Relaxed structures: CaO

In CaO, every O atom was replaced by S or Se. Each began in the structure of CaO, and the atoms and the lattice relaxed within its symmetry.

CaSe (Fm-3m), relaxed in PBEsol+D3(BJ) (SIESTA):
{"group": "Fm-3m", "cell": {"a": 5.81}, "sites": [["Ca", "4a", 0, 0, 0], ["Se", "4b", 0, 0, 0.5]]}
